Relaxed structures: TaWCo6

The amount of Ni in TaWCo6 was varied, by putting it in place of one Co atom (site 2 of 2) in cells of 24, 16 and 8 atoms. In each cell the atoms and the lattice relaxed.

Ni substituting for Co (site 2 of 2) in TaWCo6 (P-6m2), 5.56% Ni, spin-polarized, relaxed in PBE (VASP):
24
Lattice="-2.5709 -4.453 4.1322 5.1326 0.0053 4.1321 -2.5618 4.4476 4.1321" pbc="T T T"
W 0.011 -0.007 0.025
Co -1.225 -2.264 4.132
W 0.001 -0.001 4.132
Co 2.57 0.075 4.134
Co -1.347 2.188 4.132
Co -1.252 -3.691 6.201
Ni 1.244 -3.687 6.198
Ta -2.571 -1.484 6.198
Co -0.001 -1.523 6.196
Ta 2.569 -1.463 6.2
Co -3.819 0.759 6.2
Co -1.32 0.756 6.196
Co 1.322 0.767 6.194
Co 3.818 0.77 6.201
Co -2.566 2.919 6.202
Co 2.566 2.933 6.196
Ta -0.01 2.954 6.197
W 0.012 -0.006 8.24
Co -1.223 -2.26 8.264
Co 1.22 -2.261 8.267
Co -2.565 0.069 8.262
Co 2.564 0.078 8.265
Co -1.342 2.184 8.262
Co 1.343 2.193 8.264

Ni substituting for Co (site 2 of 2) in TaWCo6 (P-6m2), 8.33% Ni, spin-polarized, relaxed in PBE (VASP):
16
Lattice="5.1317 0.009 0 -2.5581 4.4487 0 0 0 8.2663" pbc="T T T"
Co 1.347 2.194 0.003
Co 1.307 0.769 2.067
Ni 3.808 0.773 2.067
Co 2.561 2.941 2.067
Ta -0.011 2.978 2.067
Co 2.568 0.078 4.136
Co 1.347 2.194 4.13
Co 3.79 2.195 4.136
W -2.546 4.441 4.157
Co 1.327 0.765 6.2
Co 3.823 0.765 6.2
Co 2.575 2.926 6.2
Ta 0.008 2.967 6.2
W -2.546 4.441 8.243
Co 2.568 0.078 8.263
Co 3.79 2.195 8.263

Ni substituting for Co (site 2 of 2) in TaWCo6 (P-6m2), 16.7% Ni, spin-polarized, relaxed in PBE (VASP):
8
Lattice="0 0 4.1367 5.1281 0.0192 0 -2.5474 4.4507 0" pbc="T T T"
Co 2.57 0.083 0
Co 1.348 2.202 0
Co 3.794 2.202 0
W -2.518 4.434 0
Co 1.312 0.775 2.068
Ni 3.815 0.777 2.068
Co 2.566 2.947 2.068
Ta -0.006 2.983 2.068
